Relaxed structures: Ti2C

Films of Ti2C with (11-20) faces were cut to different thicknesses. Each has the bulk's composition, and bare surfaces. The in-plane lattice was held at the bulk's, and all atoms relaxed.

The (11-20) surface of Ti2C (R-3m), 4.6 Å film, relaxed in PBEsol (Quantum ESPRESSO):
9
Lattice="5.0869 0.0006 0 -1.8325 4.9597 0 0 0 16.0534" pbc="T T F"
C 2.543 0 6.537
Ti 0.959 1.23 6.567
Ti 2.295 3.731 6.567
Ti 3.362 1.191 8.027
C 1.627 2.48 8.027
Ti -0.107 3.77 8.027
C 2.543 0 9.516
Ti 0.959 1.23 9.486
Ti 2.295 3.731 9.486

The (11-20) surface of Ti2C (R-3m), 6.1 Å film, relaxed in PBEsol (Quantum ESPRESSO):
12
Lattice="5.0869 0.0006 0 -1.8325 4.9597 0 0 0 17.5801" pbc="T T F"
C 2.543 0 6.521
Ti 0.935 1.186 6.576
Ti 2.319 3.774 6.576
Ti 3.315 1.196 8.048
C 1.627 2.48 7.99
Ti -0.061 3.764 8.048
Ti 0.856 1.284 9.532
Ti 2.399 3.676 9.532
C 2.543 0 9.591
Ti 3.235 1.294 11.004
Ti 0.019 3.666 11.004
C 1.627 2.48 11.059

The (11-20) surface of Ti2C (R-3m), 7.6 Å film, relaxed in PBEsol (Quantum ESPRESSO):
15
Lattice="5.0869 0.0006 0 -1.8325 4.9597 0 0 0 19.1069" pbc="T T F"
C 2.543 0 6.52
Ti 0.937 1.201 6.566
Ti 2.317 3.76 6.566
Ti 3.325 1.205 8.028
C 1.627 2.48 7.999
Ti -0.071 3.755 8.028
C 2.543 0 9.553
Ti 0.887 1.284 9.553
Ti 2.367 3.676 9.553
Ti 3.325 1.205 11.079
C 1.627 2.48 11.108
Ti -0.071 3.755 11.079
Ti 0.937 1.201 12.541
Ti 2.317 3.76 12.541
C 2.543 0 12.587
